Relaxed structures: Fe2Co3Ni3

The amount of Al in Fe2Co3Ni3 was varied, by putting it in place of one Ni atom (next to 6 Co, 4 Fe and 2 Ni) in cells of 32 and 16 atoms. In each cell the atoms and the lattice relaxed.

Al substituting for Ni (next to 6 Co, 4 Fe and 2 Ni) in Fe2Co3Ni3 (Fmmm), 8.33% Al, spin-polarized, relaxed in PBEsol:
{"group": "C2/m", "cell": {"a": 15.564, "b": 7.058, "c": 6.932, "beta": 116.41}, "sites": [["Al", "2c", 0, 0, 0.5], ["Co", "4e", 0.25, 0.25, 0], ["Co", "4f", 0.25, 0.25, 0.5], ["Co", "4i", 0.1254, 0.5, 0.8764], ["Co", "4i", 0.1259, 0, 0.3744], ["Co", "8j", 0.0001, 0.2533, 0.2486], ["Fe", "8j", 0.1253, 0.2507, 0.1247], ["Fe", "8j", 0.1269, 0.2551, 0.627], ["Ni", "2a", 0, 0, 0], ["Ni", "2b", 0, 0.5, 0], ["Ni", "2d", 0, 0.5, 0.5], ["Ni", "4i", 0.1257, 0.5, 0.3744], ["Ni", "4i", 0.126, 0, 0.8777], ["Ni", "4i", 0.2491, 0, 0.7492], ["Ni", "4i", 0.2499, 0, 0.251]]}

Al substituting for Ni (next to 6 Co, 4 Fe and 2 Ni) in Fe2Co3Ni3 (Fmmm), 16.7% Al, spin-polarized, relaxed in PBEsol:
16
Lattice="-3.4511 3.5536 0.0018 3.4511 3.5536 -0.0018 0.0035 0 -7.0019" pbc="T T T"
Fe -1.719 1.807 -6.971
Co -3.442 3.554 -6.98
Ni 0.003 3.554 -6.976
Fe -1.719 5.3 -6.971
Co 0.003 1.777 -5.251
Ni -1.723 3.554 -5.251
Ni 1.728 3.554 -5.252
Co 0.003 5.33 -5.251
Ni 0.002 0 -3.526
Fe -1.727 1.807 -3.53
Co -0.004 3.554 -3.521
Fe -1.727 5.3 -3.53
Co 0.001 1.777 -1.75
Al 1.726 3.554 -1.751
Co 0.001 5.33 -1.75
Ni -1.725 3.554 -1.75
